Computed properties of V3Ti2Se7Te3 (P3m1)

This crystal was built from Hf3Zr2Se7Te3 (P3m1; itself made from HfSe2 by substitution) by replacing Zr by Ti, then replacing Hf by V.

Structure relaxed by r2SCAN+rVV10 in the program VASP. Also run on that structure: vdW-DF2 (VASP). Relaxed separately: rev-vdW-DF2 (VASP).

Computing times, on virtual CPUs of a shared Intel Xeon server
Method | k-points | One run
r2SCAN+rVV10 (VASP) | 10×10×1 | 8.2 min on 16 CPUs
rev-vdW-DF2 (VASP) | 10×10×1 | 4 min on 16 CPUs
vdW-DF2 (VASP) | 10×10×1 | 10 min on 4 CPUs
One run is the wall time to compute the 15-atom cell from scratch, at fixed geometry with those k-points, plus any analysis of its bands, orbitals and charges, which differs between methods.

r2SCAN+rVV10 tends to overstate a metal's moments. vdW-DF2 is the second nonlocal van der Waals functional, made for molecules. The density of states is a broadened average over interpolated bands, and can be 20% or more from the value at the Fermi level itself. The spins were started parallel, and another order may lie lower.

The crystal is trigonal (P3m1). Its primitive cell in extended XYZ format, in Å:
15
Lattice="3.5487 0 0 -1.7743 3.0732 0 0 0 31.4191" pbc="T T T"
Se 1.774 1.024 4.692
Se 1.774 1.024 11.119
Se 0 2.049 14.071
Se 1.774 1.024 23.644
Se 0 2.049 20.618
Se 1.774 1.024 29.702
Se 0 2.049 26.691
Ti 0 0 19.161
Ti 0 0 25.167
Te 0 2.049 1.497
Te 0 2.049 7.911
Te 1.774 1.024 17.292
V 0 0 31.102
V 0 0 6.092
V 0 0 12.595

Property | Method and value
Formation energy (eV/atom) | r2SCAN+rVV10 gives −0.900, rev-vdW-DF2 gives −0.755
Spin moment per atom (μB) | r2SCAN+rVV10 gives 0.23, rev-vdW-DF2 gives 0.17, vdW-DF2 gives 0.21
Volume per atom (Å³) | r2SCAN+rVV10 gives 22.84, rev-vdW-DF2 gives 22.06
Density of states within 0.4 eV of E_F (states/eV per atom) | r2SCAN+rVV10 gives 0.54, rev-vdW-DF2 gives 0.67, vdW-DF2 gives 0.70

It has no band gap in r2SCAN+rVV10, and the states at the Fermi level are mainly V d. The hybrid HSE06 in the program VASP has no result, as it failed a test of convergence.